Trigonal CoAu2In2 from first principles

The starting structure is that of Au3In2 (P-3m1), with 1/3 of the Au replaced by Co in one ordered arrangement.

We optimised the atoms and lattice with plane-wave r2SCAN in VASP, keeping the symmetry. For comparison we relaxed it with PBEsol (VASP) and the machine-learned potential PET-OMat-S.

Computing times, on virtual CPUs of a shared Intel Xeon server
Method | k-points | One run
r2SCAN (VASP) | 10×10×7 | not given
r2SCAN (GPAW) | 10×10×7 | 4.3 min on 8 CPUs
PBEsol (VASP) | 10×10×7 | not given
SCAN+rVV10 (VASP) | 10×10×7 | not given
PET-OMat-S | n/a | under 1 s on 1 CPU
One run is the wall time to compute the 5-atom cell from scratch, at fixed geometry with those k-points, plus any analysis of its bands, orbitals and charges, which differs between methods.

A machine-learned potential finds that this structure, once disturbed, distorts and gains at least 48 meV per atom. r2SCAN tends to overstate a metal's moments. The density of states is a broadened average over interpolated bands, and can be 20% or more from the value at the Fermi level itself. Bulk CoAu2In2 was computed with parallel spins. At its relaxed geometry under PBEsol, the lower of two antiparallel starts ends within 15 meV per magnetic atom, so the true order is left open. That test may not hold for r2SCAN, which finds much larger moments.

The crystal is trigonal (P-3m1). Its primitive cell in extended XYZ format, in Å:
5
Lattice="4.5027 0 0 -2.2513 3.8994 0 0 0 5.6711" pbc="T T T"
Co 0 0 0
In 2.251 1.3 1.911
In 0 2.6 3.76
Au 2.251 1.3 4.738
Au 0 2.6 0.933

Method | Formation energy (eV/atom) | Spin moment per atom (μB) | Volume per atom (Å³) | Density of states at E_F (states/eV per atom)
r2SCAN | −0.007 | 0.41 | 19.91 | 0.54
PBEsol | 0.093 | 0.31 | 19.10 | 1.05
PET-OMat-S | 0.079 | n/a | 20.36 | n/a

It has no band gap in r2SCAN, and the states at the Fermi level are mainly Co d. The hybrid HSE03 in the program VASP has no result, as it failed a test of convergence. PBEsol+DMFT in the program w2dynamics has no result, as its Monte Carlo chains stayed in different states.

At 0 K, PET-OMat-S finds it unstable against strain.